Crystal record: V4Co2Ni2SiGe3 (Fmm2)

V4Co2Ni2SiGe3 was modelled from V2CoNiSi2 (P-4m2; itself made from NiSi2 by substitution) by replacing 75% of the Si by Ge in an ordered pattern.

Method
We optimised the atoms and lattice with plane-wave PBE, keeping the symmetry. We then ran r2SCAN on the result. For comparison we relaxed it with the machine-learned potential SevenNet-l3i5.

Computing times, on virtual CPUs of a shared Intel Xeon (Granite Rapids) server
Method | k-points | One run
PBE | 6×6×6 | 69 s on 12 CPUs
r2SCAN | 6×6×6 | 4.6 min on 4 CPUs
SevenNet-l3i5 | n/a | under 1 s on 1 CPU
One run is the wall time to compute the 12-atom cell from scratch, at fixed geometry with those k-points, plus any analysis of its bands, orbitals and charges, which differs between methods.

The spins were started parallel, and another order may lie lower. The k-mesh alone can make changes of about 3% in the density of states, so its trend here is hardly resolved.

Structure
The crystal is orthorhombic (Fmm2). Its primitive cell in extended XYZ format, in Å:
12
Lattice="-3.9036 3.9015 0 -3.9036 -3.9015 0 0 -3.9015 5.5312" pbc="T T T"
Ge -5.855 0 1.405
Ge -1.952 0 1.405
Ge -3.904 -1.951 4.123
Si -3.904 -5.852 4.133
V -1.952 -3.901 4.203
V -5.855 -3.901 4.203
V -3.904 -1.951 1.309
V -3.904 1.951 1.335
Co -3.904 -7.768 5.505
Co -3.904 -3.937 5.505
Ni -1.914 -1.951 2.796
Ni -5.894 -1.951 2.796

Properties
Method | Formation energy (eV/atom) | Spin moment per atom (μB) | Volume per atom (Å³) | Bulk modulus (GPa)
PBE | −0.335 | 0.15 | 14.04 | n/a
SevenNet-l3i5 | −0.318 | n/a | 14.06 | 211
r2SCAN | n/a | 0.17 | n/a | n/a

It has no band gap in PBE, and the states at the Fermi level are mainly V d.

Stability
At 0 K, SevenNet-l3i5 finds no imaginary vibration at the zone centre.